Crystal record: K2AgAuS2 (Ama2)

This crystal was derived from K2AgAuTe2 (P-6m2) by replacing Te by S, then rearranging the Ag and Au atoms into a pattern of space group Ama2.

Method
Structure relaxed by PBEsol in our DFT code. Also run on that structure: the hybrid HSE06 (our DFT code) and the hybrid HSEsol+SOC (our DFT code).

Computing times, on virtual CPUs of a shared AMD EPYC server
Method | k-points | One run
PBEsol (our DFT code) | 3×3×2 | 1.7 min on 1 CPU
TASK (VASP) | 3×3×2 | not given
HSE06 (our DFT code) | 2×2×1 | 67 s on 2 CPUs
HSEsol+SOC (our DFT code) | 2×2×1 | 3.5 min on 8 CPUs
One run is the wall time to compute the 24-atom cell from scratch, at fixed geometry with those k-points, plus any analysis of its bands, orbitals and charges, which differs between methods.

A machine-learned potential finds that this structure, once disturbed, distorts and gains at least 59 meV per atom. The formation energy's elemental references include the S8 molecule. HSEsol is HSE06's screened hybrid on PBEsol in place of PBE.

Structure
The crystal is orthorhombic, Ama2 (No. 40), with a = 9.241 Å, b = 14.846 Å, c = 8.493 Å. Its sites are K 4a (0, 0, 0.003), 8c (0.503, 0.2494, 0.250), 4a (0, 0, 0.499); Ag 4b (1/4, 0.4169, 0.249), 4b (1/4, 0.1666, 0.000); Au 4b (1/4, 0.1688, 0.495), 4b (3/4, 0.0818, 0.248); S 4b (1/4, 0.0824, 0.750), 4b (3/4, 0.1680, 0.003), 4b (1/4, 0.3320, 0.001), 4b (1/4, 0.0815, 0.253).

Properties
Property | Method and value
Band gap (eV) | PBEsol gives 0.09, HSE06 gives 0.70, HSEsol+SOC gives 0.58
Formation energy (eV/atom) | PBEsol gives −0.646
Volume per atom (Å³) | PBEsol gives 24.27
Bulk modulus (GPa) | PBEsol gives 38
Shear modulus (GPa) | PBEsol gives 19

The PBEsol gap is so narrow that the bands may be crossed or inverted. r2SCAN in the program VASP has no result, as its relaxation didn't settle in 14 steps.

Stability
At 0 K, PBEsol finds no imaginary vibration at the zone centre, though the machine-learned potential PET-OMat-S finds a vibration that is very soft or unstable. In PBEsol another ordering, of space group P-6m2, lies 5 meV/atom lower.